Relaxed structures: BiNbO4

In BiNbO4, every Nb atom was replaced by Sb or Ta. Each began in the structure of BiNbO4, and the atoms and the lattice relaxed within its symmetry.

BiNbO4 (Cmc21), relaxed in AM05 (VASP):
{"group": "Cmc2_1", "cell": {"a": 3.925, "b": 15.265, "c": 5.658}, "sites": [["Bi", "4a", 0, 0.1936, 0.0102], ["Nb", "4a", 0, 0.4171, 0.9577], ["O", "4a", 0, 0.0952, 0.4111], ["O", "4a", 0, 0.3002, 0.7275], ["O", "4a", 0, 0.3249, 0.201], ["O", "4a", 0, 0.4814, 0.6398]]}

BiSbO4 (Cmc21), relaxed in AM05 (VASP):
{"group": "Cmc2_1", "cell": {"a": 3.964, "b": 14.905, "c": 5.426}, "sites": [["Bi", "4a", 0, 0.1791, 0.9452], ["O", "4a", 0, 0.0967, 0.4907], ["O", "4a", 0, 0.3037, 0.7318], ["O", "4a", 0, 0.3229, 0.2168], ["O", "4a", 0, 0.4689, 0.6152], ["Sb", "4a", 0, 0.4139, 0.9477]]}
